Relaxed structures: CdPbS2

Hydrostatic pressure was applied to CdPbS2. The atoms and the lattice relaxed at each pressure.

CdPbS2 (P4/mmm), unstable to distortion according to a learned potential, relaxed in PBEsol+D3(BJ) (GPAW):
{"group": "P4/mmm", "cell": {"a": 3.956, "c": 5.579}, "sites": [["Cd", "1d", 0.5, 0.5, 0.5], ["Pb", "1a", 0, 0, 0], ["S", "1b", 0, 0, 0.5], ["S", "1c", 0.5, 0.5, 0]]}

CdPbS2 (P4/mmm), at 2 GPa, relaxed in PBE (VASP):
{"group": "P4/mmm", "cell": {"a": 4.042, "c": 5.703}, "sites": [["Cd", "1d", 0.5, 0.5, 0.5], ["Pb", "1a", 0, 0, 0], ["S", "1b", 0, 0, 0.5], ["S", "1c", 0.5, 0.5, 0]]}

CdPbS2 (P4/mmm), at 2 GPa, relaxed in PBEsol+D3(BJ) (GPAW):
{"group": "P4/mmm", "cell": {"a": 3.923, "c": 5.53}, "sites": [["Cd", "1d", 0.5, 0.5, 0.5], ["Pb", "1a", 0, 0, 0], ["S", "1b", 0, 0, 0.5], ["S", "1c", 0.5, 0.5, 0]]}

CdPbS2 (P4/mmm), at 2 GPa, relaxed in LDA (SIESTA):
{"group": "P4/mmm", "cell": {"a": 3.944, "c": 5.564}, "sites": [["Cd", "1d", 0.5, 0.5, 0.5], ["Pb", "1a", 0, 0, 0], ["S", "1b", 0, 0, 0.5], ["S", "1c", 0.5, 0.5, 0]]}

CdPbS2 (P4/mmm), at 4 GPa, relaxed in PBE (VASP):
{"group": "P4/mmm", "cell": {"a": 4.004, "c": 5.649}, "sites": [["Cd", "1d", 0.5, 0.5, 0.5], ["Pb", "1a", 0, 0, 0], ["S", "1b", 0, 0, 0.5], ["S", "1c", 0.5, 0.5, 0]]}

CdPbS2 (P4/mmm), at 4 GPa, relaxed in PBEsol+D3(BJ) (GPAW):
{"group": "P4/mmm", "cell": {"a": 3.893, "c": 5.488}, "sites": [["Cd", "1d", 0.5, 0.5, 0.5], ["Pb", "1a", 0, 0, 0], ["S", "1b", 0, 0, 0.5], ["S", "1c", 0.5, 0.5, 0]]}

CdPbS2 (P4/mmm), at 4 GPa, relaxed in LDA (SIESTA):
{"group": "P4/mmm", "cell": {"a": 3.916, "c": 5.522}, "sites": [["Cd", "1d", 0.5, 0.5, 0.5], ["Pb", "1a", 0, 0, 0], ["S", "1b", 0, 0, 0.5], ["S", "1c", 0.5, 0.5, 0]]}

CdPbS2 (P4/mmm), at 6 GPa, relaxed in PBE (VASP):
{"group": "P4/mmm", "cell": {"a": 3.971, "c": 5.601}, "sites": [["Cd", "1d", 0.5, 0.5, 0.5], ["Pb", "1a", 0, 0, 0], ["S", "1b", 0, 0, 0.5], ["S", "1c", 0.5, 0.5, 0]]}

CdPbS2 (P4/mmm), at 6 GPa, relaxed in PBEsol+D3(BJ) (GPAW):
{"group": "P4/mmm", "cell": {"a": 3.865, "c": 5.449}, "sites": [["Cd", "1d", 0.5, 0.5, 0.5], ["Pb", "1a", 0, 0, 0], ["S", "1b", 0, 0, 0.5], ["S", "1c", 0.5, 0.5, 0]]}

CdPbS2 (P4/mmm), at 6 GPa, relaxed in LDA (SIESTA):
{"group": "P4/mmm", "cell": {"a": 3.89, "c": 5.485}, "sites": [["Cd", "1d", 0.5, 0.5, 0.5], ["Pb", "1a", 0, 0, 0], ["S", "1b", 0, 0, 0.5], ["S", "1c", 0.5, 0.5, 0]]}
